Relaxed structures: NiTiO3

The atoms and the lattice relaxed at zero pressure.

NiTiO3 (R-3), spin-polarized, relaxed in PBE+U (VASP):
{"group": "R-3", "cell": {"a": 5.075, "c": 13.957}, "sites": [["Ni", "6c", 0, 0, 0.3502], ["O", "18f", 0.0167, 0.7011, 0.7533], ["Ti", "6c", 0, 0, 0.1429]]}
